Relaxed structures: ZnSiO3

One point defect at a time was put into ZnSiO3: O vacancy (4-fold site); Si vacancy. The perfect cell has 40 atoms. Its lattice was held, and the atoms relaxed.

A neutral O vacancy (4-fold site) in ZnSiO3 (R32), 40-atom cell, relaxed in PBEsol (VASP):
{"group": "C2", "cell": {"a": 10.234, "b": 9.833, "c": 7.096, "beta": 93.18}, "sites": [["O", "2a", 0, 0.3242, 0], ["O", "2a", 0, 0.8211, 0], ["O", "2b", 0, 0.1336, 0.5], ["O", "4c", 0.0658, 0.9276, 0.6358], ["O", "4c", 0.066, 0.4465, 0.6305], ["O", "4c", 0.0888, 0.5948, 0.1866], ["O", "4c", 0.09, 0.0906, 0.1798], ["O", "4c", 0.1553, 0.3388, 0.3233], ["O", "4c", 0.1646, 0.8444, 0.3127], ["O", "4c", 0.1799, 0.6824, 0.8604], ["O", "4c", 0.1831, 0.1875, 0.868], ["O", "4c", 0.247, 0.068, 0.5065], ["O", "4c", 0.2491, 0.8863, 0.9891], ["Si", "4c", 0.1006, 0.9972, 0.4003], ["Si", "4c", 0.1078, 0.4972, 0.3966], ["Si", "4c", 0.1501, 0.2504, 0.1081], ["Si", "4c", 0.1508, 0.754, 0.0971], ["Zn", "4c", 0.0832, 0.7248, 0.6202], ["Zn", "4c", 0.111, 0.005, 0.8825], ["Zn", "4c", 0.1145, 0.4963, 0.8906], ["Zn", "4c", 0.1469, 0.2515, 0.6013]]}

A neutral Si vacancy in ZnSiO3 (R32), 40-atom cell, spin-polarized, relaxed in PBEsol (VASP):
{"group": "R3", "cell": {"a": 9.833, "c": 12.773}, "sites": [["O", "9b", 0.0072, 0.8136, 0.1722], ["O", "9b", 0.008, 0.8333, 0.5015], ["O", "9b", 0.021, 0.344, 0.1622], ["O", "9b", 0.0235, 0.1525, 0.9881], ["O", "9b", 0.0353, 0.1986, 0.3304], ["O", "9b", 0.0402, 0.6955, 0.3391], ["O", "9b", 0.1553, 0.4674, 0.3346], ["O", "9b", 0.1704, 0.1423, 0.8347], ["Si", "3a", 0, 0, 0.9056], ["Si", "9b", 0.1613, 0.3337, 0.4349], ["Si", "9b", 0.1674, 0.8244, 0.2314], ["Zn", "3a", 0, 0, 0.3929], ["Zn", "3a", 0, 0, 0.6272], ["Zn", "9b", 0.1651, 0.8196, 0.9378], ["Zn", "9b", 0.1834, 0.3686, 0.7242]]}
